Orthorhombic YURh4B4C2 from first principles

This crystal was built from URh2B2C (I4/mmm) by replacing 50% of the U by Y in an ordered pattern.

How was it computed?
Structure relaxed by PBEsol in our DFT code. Relaxed separately: the hybrid HSE06 (our DFT code).

Computing times, on virtual CPUs of a shared AMD EPYC server
Method | k-points | One run
PBEsol (our DFT code) | 7×6×7 | 2.1 min on 2 CPUs
MGGAC (VASP) | 7×6×7 | not given
r2SCAN (our DFT code) | 7×6×7 | 2.3 min on 2 CPUs
HSE12 (our DFT code) | 7×6×7 | 14 min on 16 CPUs
HSE06 (our DFT code) | 7×6×7 | 4.1 min on 16 CPUs
One run is the wall time to compute the 12-atom cell from scratch, at fixed geometry with those k-points, plus any analysis of its bands, orbitals and charges, which differs between methods.

The formation energy's elemental references include diamond-cubic C. In compounds of U, Np and Pu the orbital moment opposes the spin and is usually the larger, so a spin moment doesn't compare with a measured moment. Several 5f metals to which DFT gives moments, such as δ-Pu and UAl2, really have no magnetic order. Spin-orbit coupling is strong in a 5f shell, and a method leaves it out unless its name or settings say otherwise. PBEsol: Without a Hubbard U, the 5f levels lie too near the Fermi level, and PBEsol's volumes for magnetic 5f compounds are typically 4 to 5% below the measured ones. HSE06: A partly filled 5f shell can settle in one of several states, which need not be the lowest, nor the same in every cell. HSE06 tends to make a metal's bands too wide and its moments too large, so a GGA is often nearer to measurement. Bulk YURh4B4C2 was computed with parallel spins. At its relaxed geometry under PBEsol, the lower of two antiparallel starts ends about 40 meV per magnetic atom higher, and no other order was tried.

What does the calculation predict?
Property | Method and value
Formation energy (eV/atom) | PBEsol gives −0.527, HSE06 gives −0.748
Spin moment per atom (μB) | PBEsol gives 0.12, HSE06 gives 0.17
Volume per atom (Å³) | PBEsol gives 11.94, HSE06 gives 12.11
Bulk modulus (GPa) | PBEsol gives 231

It has no band gap in PBEsol, and the states at the Fermi level are mainly U f. It has none in HSE12 or HSE06 either.

What is known of its stability?
At 0 K, PBEsol finds no imaginary vibration at the zone centre.

Where are the atoms?
The crystal is orthorhombic (Cmmm). Its primitive cell in POSCAR format:
YURh4B4C2
1.0
3.7424 3.7424 0
3.7434 -3.7434 0
-1.8712 -1.8712 -5.1127
B C Rh Y U
4 2 4 1 1
Direct
0.8529 0.5 0.7058
0.3533 0 0.7066
0.6467 0 0.2934
0.1471 0.5 0.2942
0.5 0 0
0 0.5 0
0 0.2502 0.5
0.5 0.7498 0.5
0.5 0.2502 0.5
0 0.7498 0.5
0 0 0
0.5 0.5 0